Computed properties of Sr2AlTaO6 (C2/m)

Sr2AlTaO6 was derived from Sr2InTaO6 (C2/m) by replacing In by Al.

Method
Structure relaxed by PBEsol in the program VASP. Also run on that structure: the hybrid HSE06 (VASP). Relaxed separately: the machine-learned potential MACE-MPA-0.

Computing times, on virtual CPUs of a shared AMD EPYC server
Method | k-points | One run
PBEsol (VASP) | 5×5×5 | 3.6 min on 1 CPU
r2SCAN (VASP) | 5×5×5 | 4.3 min on 2 CPUs
TASK (VASP) | 5×5×5 | 6 min on 1 CPU
TPSSh (VASP) | 3×3×3 | 9.7 min on 8 CPUs
HSE06 (VASP) | 3×3×3 | 12 min on 8 CPUs
MACE-MPA-0 | n/a | under 1 s on 1 CPU
One run is the wall time to compute the 10-atom cell from scratch, at fixed geometry with those k-points, plus any analysis of its bands, orbitals and charges, which differs between methods.

Structure
The crystal is monoclinic (C2/m). Its primitive cell in JSON:
{"lattice_angstrom": [[4.7623, -2.7494, 0.0224], [4.7623, 2.7494, 0.0224], [-3.1991, 0.0, 4.476]], "species": ["O", "O", "O", "O", "O", "O", "Sr", "Sr", "Al", "Ta"], "fractional": [[0.2454, 0.2454, 0.2311], [0.7546, 0.7546, 0.7689], [0.7618, 0.2526, 0.2526], [0.2382, 0.7474, 0.7474], [0.7474, 0.2382, 0.7474], [0.2526, 0.7618, 0.2526], [0.2501, 0.2501, 0.75], [0.7499, 0.7499, 0.25], [0.0, 0.0, 0.0], [0.5, 0.5, 0.5]]}

Properties
Property | Method and value
Band gap (eV) | PBEsol gives 3.60, HSE06 gives 5.19
Formation energy (eV/atom) | PBEsol gives −3.202, MACE-MPA-0 gives −3.231
Volume per atom (Å³) | PBEsol gives 11.76, MACE-MPA-0 gives 12.14
Mean static permittivity | PBEsol gives 24.3
Bulk modulus (GPa) | MACE-MPA-0 gives 161

In PBEsol the gap is direct; the valence edge is mainly O p; the conduction edge is mainly Ta d.

Experiment
A sample of this composition has been made, with a cell that fits Fm-3m (quoted by Bhalla et al., 1995).

Stability
At 0 K, PBEsol finds a vibration that is very soft or unstable. r2SCAN in the program VASP relaxes the crystal into a higher symmetry, or very nearly so.